Trigonal Ca2Ir3Sn from first principles

This crystal was built from Ca2Ir3Si (R-3m) by replacing Si by Sn.

We optimised the atoms and lattice with plane-wave r2SCAN in VASP, keeping the symmetry. We then ran the hybrid HSE06 (VASP) and RPA@r2SCAN (VASP) on the result. For comparison we relaxed it with PBEsol (Quantum ESPRESSO).

Computing times, on virtual CPUs of a shared Intel Xeon server
Method | k-points | One run
r2SCAN (VASP) | 8×8×8 | not given
r2SCAN (GPAW) | 8×8×8 | 3 min on 6 CPUs
PBEsol (Quantum ESPRESSO) | 8×8×8 | not given
rSCAN (VASP) | 8×8×8 | not given
rMS-RPBEl (VASP) | 8×8×8 | not given
HSE06 (VASP) | 6×6×6 | not given
HSEsol (VASP) | 6×6×6 | not given
RPA@r2SCAN (VASP) | n/a | not given
One run is the wall time to compute the 6-atom cell from scratch, at fixed geometry with those k-points, plus any analysis of its bands, orbitals and charges, which differs between methods. HSE06 (VASP) takes its exact exchange from every second k-point along each axis. HSEsol (VASP) takes its exact exchange from every second k-point along each axis. The RPA's time for a cell covers about twenty starts of its program, on the primitive cell and several k-meshes, which count as one run.

The RPA's numerical error is about 5 meV per atom in a crystal with a clear gap and 15 in one without, or at times three times that, so it doesn't resolve smaller differences. HSE06 tends to make a metal's bands too wide and its moments too large, so a GGA is often nearer to measurement. The density of states is a broadened average over interpolated bands, and can be 20% or more from the value at the Fermi level itself.

data_Ca2Ir3Sn
_symmetry_space_group_name_H-M 'R-3m'
_symmetry_Int_Tables_number 166
_cell_length_a 5.568
_cell_length_b 5.568
_cell_length_c 12.897
_cell_angle_alpha 90
_cell_angle_beta 90
_cell_angle_gamma 120
loop_
_atom_site_label
_atom_site_fract_x
_atom_site_fract_y
_atom_site_fract_z
Sn1 0 0 0
Ca1 0 0 0.3774
Ir1 0 0.5 0.5

Property | Method and value
Formation energy (eV/atom) | r2SCAN gives −0.528, PBEsol gives −0.438, RPA@r2SCAN gives −0.451
Volume per atom (Å³) | r2SCAN gives 19.24, PBEsol gives 18.76
Density of states at E_F (states/eV per atom) | r2SCAN gives 0.75, HSE06 gives 0.48, PBEsol gives 0.85

It has no band gap in r2SCAN, and the states at the Fermi level are mainly Ir d. It has none in HSE06 or HSEsol either.

At 0 K, the machine-learned potential MACE-MPA-0 finds no imaginary vibration in a supercell of 48 atoms.